Relaxed structures: GeC

In GeC, every Ge atom was replaced by Si or Sn. Each began in the structure of GeC, and the atoms and the lattice relaxed within its symmetry.

GeC (Imm2), relaxed in r2SCAN (our DFT code):
{"group": "Imm2", "cell": {"a": 3.235, "b": 9.559, "c": 4.718}, "sites": [["C", "2b", 0, 0.5, 0.0632], ["C", "4d", 0, 0.3538, 0.219], ["Ge", "2a", 0, 0, 0.3134], ["Ge", "4d", 0, 0.1818, 0.9677]]}

GeC (Imm2), relaxed in PBEsol (our DFT code):
{"group": "Imm2", "cell": {"a": 3.227, "b": 9.523, "c": 4.719}, "sites": [["C", "2a", 0, 0, 0.9344], ["C", "4d", 0, 0.1453, 0.7817], ["Ge", "2b", 0, 0.5, 0.6858], ["Ge", "4d", 0, 0.3173, 0.0332]]}

GeC (Imm2), relaxed in HSE03 (our DFT code):
{"group": "Imm2", "cell": {"a": 3.228, "b": 9.538, "c": 4.716}, "sites": [["C", "2a", 0, 0, 0.0643], ["C", "4d", 0, 0.146, 0.2186], ["Ge", "2b", 0, 0.5, 0.3149], ["Ge", "4d", 0, 0.3176, 0.9668]]}

GeC (Imm2), relaxed in HSE06 (our DFT code):
{"group": "Imm2", "cell": {"a": 3.225, "b": 9.533, "c": 4.711}, "sites": [["C", "2b", 0, 0.5, 0.9359], ["C", "4d", 0, 0.3539, 0.7814], ["Ge", "2a", 0, 0, 0.6851], ["Ge", "4d", 0, 0.1823, 0.0331]]}

GeC (Imm2), relaxed in LDA (CP2K):
{"group": "Imm2", "cell": {"a": 3.191, "b": 9.437, "c": 4.65}, "sites": [["C", "2a", 0, 0, 0.9363], ["C", "4d", 0, 0.146, 0.7809], ["Ge", "2b", 0, 0.5, 0.688], ["Ge", "4d", 0, 0.318, 0.0319]]}

SiC (Imm2), relaxed in HSE03 (our DFT code):
{"group": "Imm2", "cell": {"a": 3.084, "b": 9.352, "c": 4.496}, "sites": [["C", "2b", 0, 0.5, 0.9436], ["C", "4d", 0, 0.3483, 0.7779], ["Si", "2a", 0, 0, 0.6886], ["Si", "4d", 0, 0.1833, 0.0311]]}

SnC (Imm2), relaxed in r2SCAN (our DFT code):
{"group": "Imm2", "cell": {"a": 3.559, "b": 10.216, "c": 5.42}, "sites": [["C", "2a", 0, 0, 0.9105], ["C", "4d", 0, 0.134, 0.7907], ["Sn", "2b", 0, 0.5, 0.6679], ["Sn", "4d", 0, 0.3128, 0.0451]]}

SnC (Imm2), relaxed in PBEsol (our DFT code):
{"group": "Imm2", "cell": {"a": 3.492, "b": 10.141, "c": 5.504}, "sites": [["C", "2a", 0, 0, 0.0995], ["C", "4d", 0, 0.1325, 0.2083], ["Sn", "2b", 0, 0.5, 0.328], ["Sn", "4d", 0, 0.3098, 0.9529]]}

SnC (Imm2), relaxed in HSE03 (our DFT code):
{"group": "Imm2", "cell": {"a": 3.548, "b": 10.175, "c": 5.374}, "sites": [["C", "2a", 0, 0, 0.9132], ["C", "4d", 0, 0.135, 0.7901], ["Sn", "2b", 0, 0.5, 0.6662], ["Sn", "4d", 0, 0.3128, 0.0452]]}

SnC (Imm2), relaxed in HSE06 (our DFT code):
{"group": "Imm2", "cell": {"a": 3.545, "b": 10.172, "c": 5.35}, "sites": [["C", "2b", 0, 0.5, 0.0851], ["C", "4d", 0, 0.3644, 0.2103], ["Sn", "2a", 0, 0, 0.3342], ["Sn", "4d", 0, 0.187, 0.955]]}

SnC (Imm2), relaxed in LDA (CP2K):
{"group": "Imm2", "cell": {"a": 3.495, "b": 10.061, "c": 5.293}, "sites": [["C", "2a", 0, 0, 0.0875], ["C", "4d", 0, 0.135, 0.2106], ["Sn", "2b", 0, 0.5, 0.3279], ["Sn", "4d", 0, 0.313, 0.9567]]}

SnC (Imm2), held on the lattice of GeC, relaxed in r2SCAN (our DFT code):
{"group": "Imm2", "cell": {"a": 3.235, "b": 9.56, "c": 4.717}, "sites": [["C", "2a", 0, 0, 0.9169], ["C", "4d", 0, 0.1354, 0.783], ["Sn", "2b", 0, 0.5, 0.6802], ["Sn", "4d", 0, 0.3072, 0.0435]]}

SnC (Imm2), held on the lattice of GeC, relaxed in PBEsol (our DFT code):
{"group": "Imm2", "cell": {"a": 3.227, "b": 9.523, "c": 4.719}, "sites": [["C", "2a", 0, 0, 0.9154], ["C", "4d", 0, 0.1348, 0.7823], ["Sn", "2b", 0, 0.5, 0.6814], ["Sn", "4d", 0, 0.3061, 0.0443]]}

SnC (Imm2), held on the lattice of GeC, relaxed in HSE03 (our DFT code):
{"group": "Imm2", "cell": {"a": 3.228, "b": 9.538, "c": 4.716}, "sites": [["C", "2a", 0, 0, 0.0826], ["C", "4d", 0, 0.1361, 0.2166], ["Sn", "2b", 0, 0.5, 0.3215], ["Sn", "4d", 0, 0.3077, 0.9563]]}

SnC (Imm2), held on the lattice of GeC, relaxed in HSE06 (our DFT code):
{"group": "Imm2", "cell": {"a": 3.225, "b": 9.533, "c": 4.711}, "sites": [["C", "2b", 0, 0.5, 0.9178], ["C", "4d", 0, 0.3637, 0.7834], ["Sn", "2a", 0, 0, 0.6782], ["Sn", "4d", 0, 0.1921, 0.0436]]}
